Sb3Al2N5 (I-4m2)

This crystal was derived from In3Al2P5 (I-4m2; itself made from InP by substitution) by replacing P by N, then replacing In by Sb.

How was it computed?
Our DFT code relaxed the cell in r2SCAN, with our DFT code's soft PAW datasets, plane waves to 500 eV, Gaussian smearing of 0.1 eV. A copy was also relaxed with the hybrid HSE06 (our DFT code) and the machine-learned potential PET-OMat-S.

Computing times, on virtual CPUs of a shared AMD EPYC server
Method | k-points | One run
r2SCAN (our DFT code) | 9×9×9 | 78 s on 1 CPU
SCAN (VASP) | 9×9×9 | not given
TASK (VASP) | 9×9×9 | not given
HSE06 (our DFT code) | 9×9×9 | 48 s on 12 CPUs
PET-OMat-S | n/a | under 1 s on 1 CPU
One run is the wall time to compute the 10-atom cell from scratch, at fixed geometry with those k-points, plus any analysis of its bands, orbitals and charges, which differs between methods.

The cell's proportions changed by 28% as it relaxed. A machine-learned potential finds that this structure, once disturbed, distorts and gains at least 51 meV per atom. HSE06 tends to make a metal's bands too wide and its moments too large, so a GGA is often nearer to measurement. The density of states is a broadened average over interpolated bands, and can be 20% or more from the value at the Fermi level itself.

Where are the atoms?
data_Sb3Al2N5
_symmetry_space_group_name_H-M 'I-4m2'
_symmetry_Int_Tables_number 119
_cell_length_a 3.193
_cell_length_b 3.193
_cell_length_c 28.905
_cell_angle_alpha 90
_cell_angle_beta 90
_cell_angle_gamma 90
loop_
_atom_site_label
_atom_site_fract_x
_atom_site_fract_y
_atom_site_fract_z
Al1 0 0 0.2863
N1 0 0.5 0.25
N2 0.5 0 0.1783
N3 0 0.5 0.0416
Sb1 0 0 0.1251
Sb2 0 0 0.5

What is known of its stability?
At 0 K, r2SCAN finds it unstable, with imaginary vibration at the zone centre (down to 39i cm⁻¹).

What does the calculation predict?
Property | r2SCAN | HSE06 | PET-OMat-S
Formation energy (eV/atom) | −0.120 | 0.011 | −0.091
Volume per atom (Å³) | 14.74 | 14.57 | 15.00
Density of states at E_F (states/eV per atom) | 0.22 | 0.15 | n/a
Highest phonon at Γ (cm⁻¹) | 721 | 738 | 668

It has no band gap in r2SCAN, and the states at the Fermi level are mainly N p and Sb p. It has none in HSE06 either. In VASP, PBEsol gives a formation energy of −0.149 eV/atom (while in our DFT code it gives −0.102 eV/atom). Local-orbital LDA in the program CP2K disagrees on the formation energy, giving −0.262 eV/atom.